Relaxed structures: Pb3Sn2S3Te2

In Pb3Sn2S3Te2, every Pb atom was replaced by Mg, Ge or Cd. Each began in the structure of Pb3Sn2S3Te2, and the atoms and the lattice relaxed within its symmetry.

Cd3Sn2S3Te2 (Cm), held on the lattice of Pb3Sn2S3Te2, relaxed in PBEsol (VASP):
{"group": "Cm", "cell": {"a": 7.414, "b": 4.282, "c": 17.599, "beta": 98.08}, "sites": [["Cd", "2a", 0.006, 0.5, 0.823], ["Cd", "2a", 0.0515, 0.5, 0.2488], ["Cd", "2a", 0.3491, 0.5, 0.4212], ["S", "2a", 0.0404, 0.5, 0.4741], ["S", "2a", 0.194, 0, 0.8772], ["S", "2a", 0.2433, 0, 0.298], ["Sn", "2a", 0.2083, 0, 0.5881], ["Sn", "2a", 0.3975, 0.5, 0.9926], ["Te", "2a", 0.0937, 0.5, 0.0892], ["Te", "2a", 0.4161, 0.5, 0.6878]]}
